Relaxed structures: KZn2BO3Cl2

Biaxial strain was applied to KZn2BO3Cl2 in the (0001) plane. Positive strain is tensile. Indices refer to the conventional cell of the ordered crystal (R32). The atoms and the rest of the lattice relaxed, so that the only stress is the imposed one.

KZn2BO3Cl2 (R32), relaxed in PBEsol (Quantum ESPRESSO):
{"group": "R32", "cell": {"a": 4.955, "c": 25.806}, "sites": [["B", "3a", 0, 0, 0], ["Cl", "6c", 0, 0, 0.2182], ["K", "3b", 0, 0, 0.5], ["O", "9d", 0, 0.278, 0], ["Zn", "6c", 0, 0, 0.305]]}

KZn2BO3Cl2 (R32), -1.6% biaxial strain in the (0001) plane, relaxed in PBEsol (Quantum ESPRESSO):
{"group": "R32", "cell": {"a": 4.875, "c": 26.402}, "sites": [["B", "3a", 0, 0, 0], ["Cl", "6c", 0, 0, 0.2188], ["K", "3b", 0, 0, 0.5], ["O", "9d", 0, 0.2814, 0], ["Zn", "6c", 0, 0, 0.3034]]}

KZn2BO3Cl2 (R32), -0.8% biaxial strain in the (0001) plane, relaxed in PBEsol (Quantum ESPRESSO):
{"group": "R32", "cell": {"a": 4.915, "c": 26.101}, "sites": [["B", "3a", 0, 0, 0], ["Cl", "6c", 0, 0, 0.2185], ["K", "3b", 0, 0, 0.5], ["O", "9d", 0, 0.2796, 0], ["Zn", "6c", 0, 0, 0.3042]]}

KZn2BO3Cl2 (R32), +0.8% biaxial strain in the (0001) plane, relaxed in PBEsol (Quantum ESPRESSO):
{"group": "R32", "cell": {"a": 4.994, "c": 25.517}, "sites": [["B", "3a", 0, 0, 0], ["Cl", "6c", 0, 0, 0.218], ["K", "3b", 0, 0, 0.5], ["O", "9d", 0, 0.2764, 0], ["Zn", "6c", 0, 0, 0.3058]]}

KZn2BO3Cl2 (R32), +1.6% biaxial strain in the (0001) plane, relaxed in PBEsol (Quantum ESPRESSO):
{"group": "R32", "cell": {"a": 5.034, "c": 25.241}, "sites": [["B", "3a", 0, 0, 0], ["Cl", "6c", 0, 0, 0.2177], ["K", "3b", 0, 0, 0.5], ["O", "9d", 0, 0.2748, 0], ["Zn", "6c", 0, 0, 0.3066]]}

KZn2BO3Cl2 (R32), +1.6% biaxial strain in the (0001) plane, other dimensions held, relaxed in PBEsol (Quantum ESPRESSO) (doubtful):
{"group": "R32", "cell": {"a": 5.034, "c": 25.794}, "sites": [["B", "3a", 0, 0, 0], ["Cl", "6c", 0, 0, 0.2196], ["K", "3b", 0, 0, 0.5], ["O", "9d", 0, 0.2749, 0], ["Zn", "6c", 0, 0, 0.3069]]}
